Orthorhombic Ni2GeSi from first principles

The starting structure is that of NiSi (Pmmn), with 1/2 of the Si replaced by Ge in one ordered arrangement.

Method
PBE: plane-wave DFT (VASP), gave the structure
PET-OMat-S: machine-learned potential, relaxed for itself

Computing times, on virtual CPUs of a shared server
Method | k-points | One run
PBE (VASP) | 12×11×8 | 1.9 min on 1 CPU
PET-OMat-S | n/a | under 1 s on 1 CPU
One run is the wall time to compute the 4-atom cell from scratch, at fixed geometry with those k-points, plus any analysis of its bands, orbitals and charges, which differs between methods.

The relaxed crystal lies within 0.1 Å of the higher symmetry P4mm. In a test of crystals so near a higher symmetry, about one in twenty had stopped over 1 meV per atom short of its minimum. The density of states is a broadened average over interpolated bands, and can be 20% or more from the value at the Fermi level itself. The properties listed below are for a state with no moment on Ni. The Fermi velocity is from interpolated bands, which at times puts it 10 to 20% too low. The k-mesh alone can make changes of about 3% in the density of states, so its trend here is hardly resolved.

Structure
data_Ni2GeSi
_symmetry_space_group_name_H-M 'Pmm2'
_symmetry_Int_Tables_number 25
_cell_length_a 3.185
_cell_length_b 3.284
_cell_length_c 4.804
_cell_angle_alpha 90
_cell_angle_beta 90
_cell_angle_gamma 90
loop_
_atom_site_label
_atom_site_fract_x
_atom_site_fract_y
_atom_site_fract_z
Si1 0 0 0.8332
Ni1 0 0 0.3467
Ni2 0.5 0.5 0.6603
Ge1 0.5 0.5 0.1598

Stability
At 0 K, PET-OMat-S finds no imaginary vibration in a supercell of 32 atoms.

Properties
Property | PBE | PET-OMat-S
Formation energy (eV/atom) | −0.306 | −0.302
Volume per atom (Å³) | 12.56 | 12.41
Bulk modulus (GPa) | n/a | 151
Density of states at E_F (states/eV per atom) | 0.32 | n/a
Mean Fermi velocity (10⁵ m/s) | 5.7 | n/a

It has no band gap in PBE, and the states at the Fermi level are mainly Ni d.